Monoclinic K2ZnHfO4 from first principles

This crystal was derived from K2CdHfO4 (C2/m; itself made from RbScO2 by substitution) by replacing Cd by Zn.

Method
We optimised the atoms and lattice with plane-wave PBEsol in VASP, keeping the symmetry. We then ran the hybrid HSE06@PBE (GPAW) and r2SCAN (VASP) on the result. For comparison we relaxed it with the machine-learned potential SevenNet-l3i5.

Computing times, on virtual CPUs of a shared server
Method | k-points | One run
PBEsol (VASP) | 8×4×8 | not given
r2SCAN (VASP) | 8×4×8 | not given
HSE06@PBE (GPAW) | 4×3×4 | 8.6 min on 4 CPUs
SevenNet-l3i5 | n/a | under 1 s on 1 CPU
One run is the wall time to compute the 8-atom cell from scratch, at fixed geometry with those k-points, plus any analysis of its bands, orbitals and charges, which differs between methods.

Structure
The crystal is monoclinic (C2/m). Its primitive cell in POSCAR format:
K2ZnHfO4
1.0
0 3.1681 0
-0.7651 0 5.6157
6.0634 -1.584 -0.0068
O K Zn Hf
4 2 1 1
Direct
0.9162 0.1498 0.8323
0.0838 0.8502 0.1677
0.4022 0.5986 0.8043
0.5978 0.4014 0.1957
0.7551 0.7664 0.5102
0.2449 0.2336 0.4898
0.5 0 0
0 0.5 0

K has 6 O at 2.62 to 2.72 Å; Hf has 6 O at 2.10 Å; Zn has 6 O at 2.12 to 2.42 Å.

Stability
At 0 K, PBEsol finds no imaginary vibration at the zone centre.

Properties
Property | Method and value
Band gap (eV) | PBEsol gives 2.82, HSE06@PBE gives 4.68, r2SCAN gives 3.52
Formation energy (eV/atom) | PBEsol gives −2.279, SevenNet-l3i5 gives −2.202
Volume per atom (Å³) | PBEsol gives 13.48, SevenNet-l3i5 gives 14.13
Bulk modulus (GPa) | SevenNet-l3i5 gives 87
Harmonic-mean electron mass (m_e) | PBEsol gives 0.385, r2SCAN gives 0.409
Highest TO phonon at Γ (cm⁻¹) | PBEsol gives 600, SevenNet-l3i5 gives 584

In PBEsol the gap is indirect; the valence edge is mainly O p and Zn d; the conduction edge is mainly Zn s and O s.